Computed properties of Fe3CoPd3Ni5 (Pmm2)

This crystal was derived from Fe3CoPt3Ni5 (Pmm2; itself made from Ni3Fe by substitution) by replacing Pt by Pd.

Method
The geometry is from PBE (Quantum ESPRESSO, 45 Ry cutoff) under symmetry constraints. Single-point runs followed with r2SCAN (VASP). Values from the machine-learned potential MACE-MPA-0 and optB86b-vdW (VASP) follow a separate relaxation.

Computing times, on virtual CPUs of a shared server
Method | k-points | One run
PBE (Quantum ESPRESSO) | 9×9×3 | 19 min on 16 CPUs
optB86b-vdW (VASP) | 9×9×3 | not given
r2SCAN (VASP) | 9×9×3 | not given
MACE-MPA-0 | n/a | under 1 s on 1 CPU
One run is the wall time to compute the 12-atom cell from scratch, at fixed geometry with those k-points, plus any analysis of its bands, orbitals and charges, which differs between methods.

The density of states is a broadened average over interpolated bands, and can be 20% or more from the value at the Fermi level itself. The spins were started parallel, and another order may lie lower. The k-mesh alone can make changes of about 3% in the density of states, so its trend here is hardly resolved.

Properties
Property | PBE | MACE-MPA-0 | r2SCAN | optB86b-vdW
Formation energy (eV/atom) | −0.057 | −0.040 | n/a | −0.034
Spin moment per atom (μB) | 1.26 | n/a | 1.36 | 1.20
Volume per atom (Å³) | 12.38 | 12.49 | n/a | 12.02
Bulk modulus (GPa) | n/a | 185 | n/a | n/a
Density of states within 0.4 eV of E_F (states/eV per atom) | 0.84 | n/a | 0.59 | 0.89

It has no band gap in PBE.

Stability
At 0 K, MACE-MPA-0 finds no imaginary vibration in a supercell of 48 atoms.

Structure
The crystal is orthorhombic (Pmm2). Its primitive cell in extended XYZ format, in Å:
12
Lattice="-3.6613 0 0 0 -3.7028 0 0 0 10.9578" pbc="T T T"
Fe 0 0 0.058
Fe 0 0 3.573
Fe 0 0 7.331
Co -1.831 0 5.545
Ni 0 -1.851 1.725
Ni -1.831 -1.851 0.048
Ni -1.831 0 1.727
Ni -1.831 -1.851 7.34
Ni -1.831 0 9.182
Pd 0 -1.851 5.53
Pd -1.831 -1.851 3.559
Pd 0 -1.851 9.172